Magnetic moments of Tl2Fe2Ge2O7 (Ama2)

The starting structure is that of Na2Zn2Si2O7 (Ama2), with Zn replaced by Fe, Na replaced by Tl, and Si replaced by Ge.

Method
VASP relaxed the atoms and the lattice in PBE+U, with PBE PAW potentials (O, Fe_pv, Ge_d, Tl_d), a 520 eV cutoff, Gaussian smearing of 0.05 eV, U = 5.3 eV on Fe d and 2×5×5 k-points along the computed cell's own vectors. r2SCAN was run once at that geometry, with no U, from the same starting spins. The spins are collinear and spin–orbit coupling is left out, so no moment has an orbital part. An atom's moment is the part within a sphere round it, so the atoms' moments needn't add up to the cell's. In a test, such moments on V to Ni lay typically 0.2 to 0.4 μB from measured ordered moments. In a test, a search of spin orders like the one below ended with antiparallel spins for three in four known antiferromagnets, and with parallel ones for seven in eight ferromagnets.

Computing times, on virtual CPUs of a shared server
Method | k-points | Work | Runs | Total CPU time
PBE+U (VASP) | 2×5×5 | 1 cell of 26 atoms, relaxed | 7 | 14 h
r2SCAN (VASP) | 2×5×5 | 1 cell of 26 atoms, fixed geometry | 1 | 3.4 h
A total includes any relaxation, mostly from another method's geometry, and further runs for band edges, spin states, other properties or references, whose cells and meshes can differ.

The PBE+U formation energy is against the pure elements, each relaxed by the same method but with no U on Fe. It includes the fitted corrections of Wang et al. (2021) that the Materials Project uses: −0.687 eV for each O and −2.256 eV for each Fe. In a test on known compounds, such values lay typically 0.05 eV per atom from measured enthalpies, and over 0.18 in one case of ten. It doesn't show whether the crystal is stable against other compounds.

Structure
The crystal is orthorhombic (Ama2). Its 26-atom cell in extended XYZ format, in Å:
26
Lattice="14.6874 0 0 0 5.322 2.7172 0 -5.322 2.7172" pbc="T T T"
O 5.546 0.371 3.441
O 9.141 -0.371 3.441
O 1.797 0.371 3.441
O 12.89 -0.371 3.441
O 6.519 -2.309 3.838
O 8.169 2.309 3.838
O 0.825 -2.309 3.838
O 13.862 2.309 3.838
O 5.337 -1.595 1.251
O 9.351 1.595 1.251
O 2.007 -1.595 1.251
O 12.68 1.595 1.251
O 11.016 1.777 3.684
O 3.672 -1.777 3.684
Fe 6.179 2.168 2.977
Fe 8.509 -2.168 2.977
Fe 1.165 2.168 2.977
Fe 13.522 -2.168 2.977
Ge 5.292 -1.322 2.98
Ge 9.395 1.322 2.98
Ge 2.052 -1.322 2.98
Ge 12.636 1.322 2.98
Tl 3.672 0.36 0.196
Tl 11.016 -0.36 0.196
Tl 7.344 0 0.154
Tl 0 0 0.154

Spin moments in μB, in the same order of atoms:
PBE+U: 0.03 −0.03 −0.03 0.03 0.00 0.00 0.00 0.00 0.02 −0.02 −0.02 0.02 0.00 0.00 3.72 −3.72 −3.72 3.72 0.02 −0.02 −0.02 0.02 0.00 0.00 0.00 0.00
r2SCAN: 0.07 −0.07 −0.07 0.07 0.00 0.00 0.00 0.00 0.05 −0.05 −0.05 0.05 0.00 0.00 3.58 −3.58 −3.58 3.58 0.02 −0.02 −0.02 0.02 0.00 0.00 0.00 0.00

Results
Property | Method and value
Net spin moment of the 26-atom cell | PBE+U gives 0.00 μB, r2SCAN gives 0.00 μB
Formation energy | PBE+U gives −1.671 eV/atom
Volume | PBE+U gives 16.34 Å³ per atom

In PBE+U the state given has antiparallel spins that cancel, and a gap at the computed k-points. Its spins started with sizes of 5 μB on Fe. The crystal was first relaxed from a start with parallel spins, and two other patterns of signs were then tried at that geometry. The lower lay 4 meV per atom of Fe below the first state, so it was relaxed in its turn and is the one given. The first had parallel spins, with a net moment of 16.00 μB for this cell. So small a difference leaves the true order open. The relaxation kept the symmetry of the atoms and their starting spins. Any distortions of under 0.02 Å were then averaged out.